Relaxed structures: Mg2TaPt3

Superlattices of Mg2TaPt3 and Mg2TaPd3 were built with (110) interfaces. Each has n planes of Pt and then n of Pd, and n was varied. Each stands free: its atoms and lattice relaxed, so the two kinds of layer share one in-plane lattice. The two pure crystals are given unstrained, in the same structure.

Mg2TaPt3 (P4/mmm), relaxed in HSE06:
{"group": "P4/mmm", "cell": {"a": 2.89, "c": 11.278}, "sites": [["Mg", "2g", 0, 0, 0.3405], ["Pt", "1d", 0.5, 0.5, 0.5], ["Pt", "2h", 0.5, 0.5, 0.1699], ["Ta", "1a", 0, 0, 0]]}

Mg4Ta2Pd3Pt3 (P4/mmm), 1 + 1 superlattice, relaxed in PBEsol (doubtful: the k-mesh, or the interpolation on it, may be too coarse):
{"group": "P4/mmm", "cell": {"a": 4.115, "c": 11.033}, "sites": [["Mg", "4i", 0, 0.5, 0.339], ["Pd", "1d", 0.5, 0.5, 0.5], ["Pd", "2h", 0.5, 0.5, 0.1742], ["Pt", "1b", 0, 0, 0.5], ["Pt", "2g", 0, 0, 0.1666], ["Ta", "2f", 0, 0.5, 0]]}

Mg4Ta2Pd3Pt3 (P4/mmm), 1 + 1 superlattice, relaxed in HSE06:
{"group": "P4/mmm", "cell": {"a": 4.143, "c": 11.0}, "sites": [["Mg", "4i", 0, 0.5, 0.3392], ["Pd", "1d", 0.5, 0.5, 0.5], ["Pd", "2h", 0.5, 0.5, 0.1767], ["Pt", "1b", 0, 0, 0.5], ["Pt", "2g", 0, 0, 0.1676], ["Ta", "2f", 0, 0.5, 0]]}

Mg4Ta2Pd3Pt3 (Pmma), 2 + 2 superlattice, relaxed in PBEsol (doubtful: the k-mesh, or the interpolation on it, may be too coarse):
{"group": "Pmma", "cell": {"a": 4.121, "b": 11.004, "c": 8.232}, "sites": [["Mg", "4k", 0.25, 0.3389, 0.6239], ["Mg", "4k", 0.25, 0.3392, 0.1262], ["Pd", "2f", 0.25, 0.5, 0.8748], ["Pd", "4k", 0.25, 0.1728, 0.8752], ["Pt", "2f", 0.25, 0.5, 0.3749], ["Pt", "4k", 0.25, 0.1688, 0.3744], ["Ta", "2e", 0.25, 0, 0.1255], ["Ta", "2e", 0.25, 0, 0.6251]]}

Mg4Ta2Pd3Pt3 (Pmma), 2 + 2 superlattice, relaxed in HSE06:
{"group": "Pmma", "cell": {"a": 4.148, "b": 10.976, "c": 8.283}, "sites": [["Mg", "4k", 0.25, 0.3391, 0.6237], ["Mg", "4k", 0.25, 0.3393, 0.1265], ["Pd", "2f", 0.25, 0.5, 0.8747], ["Pd", "4k", 0.25, 0.175, 0.8748], ["Pt", "2f", 0.25, 0.5, 0.3751], ["Pt", "4k", 0.25, 0.1705, 0.3747], ["Ta", "2e", 0.25, 0, 0.1265], ["Ta", "2e", 0.25, 0, 0.6243]]}

Mg2TaPd3 (P4/mmm), relaxed in PBEsol (doubtful: the k-mesh, or the interpolation on it, may be too coarse):
{"group": "P4/mmm", "cell": {"a": 2.898, "c": 11.111}, "sites": [["Mg", "2g", 0, 0, 0.3383], ["Pd", "1d", 0.5, 0.5, 0.5], ["Pd", "2h", 0.5, 0.5, 0.1715], ["Ta", "1a", 0, 0, 0]]}

Mg2TaPd3 (P4/mmm), relaxed in HSE06:
{"group": "P4/mmm", "cell": {"a": 2.944, "c": 10.908}, "sites": [["Mg", "2g", 0, 0, 0.3387], ["Pd", "1d", 0.5, 0.5, 0.5], ["Pd", "2h", 0.5, 0.5, 0.174], ["Ta", "1a", 0, 0, 0]]}
